Relaxed structures: B2NP

Hydrostatic pressure was applied to B2NP. The atoms and the lattice relaxed at each pressure.

B2NP (P3m1), relaxed in r2SCAN (VASP):
{"group": "P3m1", "cell": {"a": 2.89, "c": 4.857}, "sites": [["B", "1a", 0, 0, 0.0375], ["B", "1b", "1/3", "2/3", 0.4696], ["N", "1a", 0, 0, 0.3671], ["P", "1b", "1/3", "2/3", 0.8758]]}

B2NP (P3m1), relaxed in revPBE (GPAW):
{"group": "P3m1", "cell": {"a": 2.913, "c": 4.891}, "sites": [["B", "1a", 0, 0, 0.0385], ["B", "1b", "1/3", "2/3", 0.469], ["N", "1a", 0, 0, 0.3671], ["P", "1b", "1/3", "2/3", 0.8754]]}

B2NP (P3m1), at 1.5 GPa, relaxed in r2SCAN (VASP):
{"group": "P3m1", "cell": {"a": 2.883, "c": 4.848}, "sites": [["B", "1a", 0, 0, 0.0377], ["B", "1b", "1/3", "2/3", 0.4695], ["N", "1a", 0, 0, 0.3673], ["P", "1b", "1/3", "2/3", 0.8756]]}

B2NP (P3m1), at 1.5 GPa, relaxed in PBEsol (VASP):
{"group": "P3m1", "cell": {"a": 2.869, "c": 4.844}, "sites": [["B", "1a", 0, 0, 0.04], ["B", "1b", "1/3", "2/3", 0.4678], ["N", "1a", 0, 0, 0.3679], ["P", "1b", "1/3", "2/3", 0.8743]]}

B2NP (P3m1), at 1.5 GPa, relaxed in revPBE (GPAW):
{"group": "P3m1", "cell": {"a": 2.905, "c": 4.882}, "sites": [["B", "1a", 0, 0, 0.0387], ["B", "1b", "1/3", "2/3", 0.4689], ["N", "1a", 0, 0, 0.3673], ["P", "1b", "1/3", "2/3", 0.8752]]}

B2NP (P3m1), at 3 GPa, relaxed in r2SCAN (VASP):
{"group": "P3m1", "cell": {"a": 2.877, "c": 4.84}, "sites": [["B", "1a", 0, 0, 0.0378], ["B", "1b", "1/3", "2/3", 0.4694], ["N", "1a", 0, 0, 0.3674], ["P", "1b", "1/3", "2/3", 0.8754]]}

B2NP (P3m1), at 3 GPa, relaxed in PBEsol (VASP):
{"group": "P3m1", "cell": {"a": 2.862, "c": 4.836}, "sites": [["B", "1a", 0, 0, 0.0403], ["B", "1b", "1/3", "2/3", 0.4677], ["N", "1a", 0, 0, 0.368], ["P", "1b", "1/3", "2/3", 0.874]]}

B2NP (P3m1), at 3 GPa, relaxed in revPBE (GPAW):
{"group": "P3m1", "cell": {"a": 2.898, "c": 4.873}, "sites": [["B", "1a", 0, 0, 0.0388], ["B", "1b", "1/3", "2/3", 0.4688], ["N", "1a", 0, 0, 0.3674], ["P", "1b", "1/3", "2/3", 0.875]]}

B2NP (P3m1), at 4.5 GPa, relaxed in r2SCAN (VASP):
{"group": "P3m1", "cell": {"a": 2.87, "c": 4.832}, "sites": [["B", "1a", 0, 0, 0.038], ["B", "1b", "1/3", "2/3", 0.4693], ["N", "1a", 0, 0, 0.3676], ["P", "1b", "1/3", "2/3", 0.8752]]}

B2NP (P3m1), at 4.5 GPa, relaxed in PBEsol (VASP):
{"group": "P3m1", "cell": {"a": 2.854, "c": 4.829}, "sites": [["B", "1a", 0, 0, 0.0406], ["B", "1b", "1/3", "2/3", 0.4676], ["N", "1a", 0, 0, 0.3682], ["P", "1b", "1/3", "2/3", 0.8737]]}

B2NP (P3m1), at 4.5 GPa, relaxed in revPBE (GPAW):
{"group": "P3m1", "cell": {"a": 2.89, "c": 4.864}, "sites": [["B", "1a", 0, 0, 0.039], ["B", "1b", "1/3", "2/3", 0.4686], ["N", "1a", 0, 0, 0.3676], ["P", "1b", "1/3", "2/3", 0.8748]]}
